Relaxed structures: SiO2

Shear strain was applied to SiO2 between [1-100] and [0001]. The strain is the decrease of the right angle between them, in hundredths of a radian. Only the atoms relaxed in the strained cells.

SiO2 (P63/mmc), unstable to distortion according to a learned potential, relaxed in HSE06 (VASP):
{"group": "P6_3/mmc", "cell": {"a": 5.231, "c": 8.537}, "sites": [["O", "2c", "1/3", "2/3", 0.25], ["O", "6g", 0, 0.5, 0], ["Si", "4f", "1/3", "2/3", 0.0624]]}

SiO2 (P63/mmc), +1.2% shear strain between [1-100] and [0001], relaxed in HSE06 (VASP):
{"group": "C2/m", "cell": {"a": 9.06, "b": 5.231, "c": 8.537, "beta": 90.69}, "sites": [["O", "2b", 0, 0.5, 0], ["O", "2d", 0, 0.5, 0.5], ["O", "4e", 0.25, 0.25, 0], ["O", "4f", 0.25, 0.25, 0.5], ["O", "4i", 0.1667, 0.5, 0.25], ["Si", "4i", 0.1662, 0.5, 0.4376], ["Si", "4i", 0.1671, 0.5, 0.0624]]}

SiO2 (P63/mmc), +1.2% shear strain between [1-100] and [0001], relaxed in PBEsol (GPAW):
{"group": "C2/m", "cell": {"a": 9.155, "b": 5.286, "c": 8.626, "beta": 90.69}, "sites": [["O", "2b", 0, 0.5, 0], ["O", "2d", 0, 0.5, 0.5], ["O", "4e", 0.25, 0.25, 0], ["O", "4f", 0.25, 0.25, 0.5], ["O", "4i", 0.1667, 0.5, 0.25], ["Si", "4i", 0.1662, 0.5, 0.4376], ["Si", "4i", 0.1671, 0.5, 0.0624]]}

SiO2 (P63/mmc), +1.2% shear strain between [1-100] and [0001], relaxed in r2SCAN (VASP):
{"group": "C2/m", "cell": {"a": 9.069, "b": 5.236, "c": 8.542, "beta": 90.69}, "sites": [["O", "2b", 0, 0.5, 0], ["O", "2d", 0, 0.5, 0.5], ["O", "4e", 0.25, 0.25, 0], ["O", "4f", 0.25, 0.25, 0.5], ["O", "4i", 0.1667, 0.5, 0.25], ["Si", "4i", 0.1662, 0.5, 0.4376], ["Si", "4i", 0.1671, 0.5, 0.0624]]}

SiO2 (P63/mmc), +2.4% shear strain between [1-100] and [0001], relaxed in HSE06 (VASP):
{"group": "C2/m", "cell": {"a": 9.06, "b": 5.231, "c": 8.538, "beta": 91.38}, "sites": [["O", "2b", 0, 0.5, 0], ["O", "2d", 0, 0.5, 0.5], ["O", "4e", 0.25, 0.25, 0], ["O", "4f", 0.25, 0.25, 0.5], ["O", "4i", 0.1668, 0.5, 0.25], ["Si", "4i", 0.1657, 0.5, 0.4375], ["Si", "4i", 0.1676, 0.5, 0.0625]]}

SiO2 (P63/mmc), +2.4% shear strain between [1-100] and [0001], relaxed in PBEsol (GPAW):
{"group": "C2/m", "cell": {"a": 9.156, "b": 5.286, "c": 8.627, "beta": 91.38}, "sites": [["O", "2b", 0, 0.5, 0], ["O", "2d", 0, 0.5, 0.5], ["O", "4e", 0.25, 0.25, 0], ["O", "4f", 0.25, 0.25, 0.5], ["O", "4i", 0.1668, 0.5, 0.25], ["Si", "4i", 0.1657, 0.5, 0.4375], ["Si", "4i", 0.1676, 0.5, 0.0625]]}

SiO2 (P63/mmc), +2.4% shear strain between [1-100] and [0001], relaxed in r2SCAN (VASP):
{"group": "C2/m", "cell": {"a": 9.069, "b": 5.236, "c": 8.542, "beta": 91.38}, "sites": [["O", "2b", 0, 0.5, 0], ["O", "2d", 0, 0.5, 0.5], ["O", "4e", 0.25, 0.25, 0], ["O", "4f", 0.25, 0.25, 0.5], ["O", "4i", 0.1668, 0.5, 0.25], ["Si", "4i", 0.1657, 0.5, 0.4376], ["Si", "4i", 0.1676, 0.5, 0.0624]]}

SiO2 (P63/mmc), +3.6% shear strain between [1-100] and [0001], relaxed in HSE06 (VASP):
{"group": "C2/m", "cell": {"a": 9.061, "b": 5.231, "c": 8.539, "beta": 92.06}, "sites": [["O", "2b", 0, 0.5, 0], ["O", "2d", 0, 0.5, 0.5], ["O", "4e", 0.25, 0.25, 0], ["O", "4f", 0.25, 0.25, 0.5], ["O", "4i", 0.1669, 0.5, 0.25], ["Si", "4i", 0.1653, 0.5, 0.4375], ["Si", "4i", 0.1681, 0.5, 0.0625]]}

SiO2 (P63/mmc), +3.6% shear strain between [1-100] and [0001], relaxed in PBEsol (GPAW):
{"group": "C2/m", "cell": {"a": 9.157, "b": 5.286, "c": 8.627, "beta": 92.06}, "sites": [["O", "2b", 0, 0.5, 0], ["O", "2d", 0, 0.5, 0.5], ["O", "4e", 0.25, 0.25, 0], ["O", "4f", 0.25, 0.25, 0.5], ["O", "4i", 0.167, 0.5, 0.25], ["Si", "4i", 0.1652, 0.5, 0.4375], ["Si", "4i", 0.1681, 0.5, 0.0625]]}

SiO2 (P63/mmc), +3.6% shear strain between [1-100] and [0001], relaxed in r2SCAN (VASP):
{"group": "C2/m", "cell": {"a": 9.07, "b": 5.236, "c": 8.543, "beta": 92.06}, "sites": [["O", "2b", 0, 0.5, 0], ["O", "2d", 0, 0.5, 0.5], ["O", "4e", 0.25, 0.25, 0], ["O", "4f", 0.25, 0.25, 0.5], ["O", "4i", 0.1669, 0.5, 0.25], ["Si", "4i", 0.1653, 0.5, 0.4375], ["Si", "4i", 0.1681, 0.5, 0.0624]]}
